Monoclinic Te6As7P from first principles

This crystal was built from Te3As4 (R-3m) by replacing 12.5% of the As by P in an ordered pattern.

The geometry is from rev-vdW-DF2 (VASP, 370 eV cutoff) under symmetry constraints. Single-point runs followed with the hybrid HSE06+D3(BJ) (VASP).

Computing times, on virtual CPUs of a shared Intel Xeon server
Method | k-points | One run
rev-vdW-DF2 (VASP) | 8×5×3 | not given
r2SCAN+D3(BJ) (GPAW) | 8×5×3 | 4.2 min on 8 CPUs
v2-sregTM (VASP) | 8×5×3 | not given
HSE06+D3(BJ) (VASP) | 8×6×4 | not given
One run is the wall time to compute the 14-atom cell from scratch, at fixed geometry with those k-points, plus any analysis of its bands, orbitals and charges, which differs between methods. HSE06+D3(BJ) (VASP) takes its exact exchange from every second k-point along each axis.

The formation energy's elemental references include orthorhombic P. HSE06+D3(BJ) tends to make a metal's bands too wide and its moments too large, so a GGA is often nearer to measurement. The density of states is a broadened average over interpolated bands, and can be 20% or more from the value at the Fermi level itself. The k-mesh alone changes the proportions of a cell here by 0.8%, so axial ratios and single lattice constants are uncertain by about that much.

Property | rev-vdW-DF2 | HSE06+D3(BJ)
Formation energy (eV/atom) | 0.039 | n/a
Volume per atom (Å³) | 25.55 | n/a
Density of states within 0.4 eV of E_F (states/eV per atom) | 0.22 | 0.14

It has no band gap in rev-vdW-DF2, and the states at the Fermi level are mainly As p and Te p. It has none in HSE06+D3(BJ) either.

In rev-vdW-DF2 it is unstable against its elements.

The crystal is monoclinic (Pm). Its primitive cell in POSCAR format:
Te6As7P
1.0
2.0043 -3.4715 0
-5.9946 -3.461 0.0132
2.0193 1.1658 -12.8939
P As Te
1 7 6
Direct
0 0.8539 0.5437
0.5 0.3479 0.5535
0 0.1433 0.4536
0.5 0.6614 0.4573
0 0.716 0.1362
0.5 0.2185 0.1592
0 0.2784 0.8373
0.5 0.7814 0.8628
0 0.0039 0.0021
0.5 0.4965 0.9978
0.5 0.0644 0.719
0 0.5798 0.726
0.5 0.9206 0.273
0 0.434 0.2785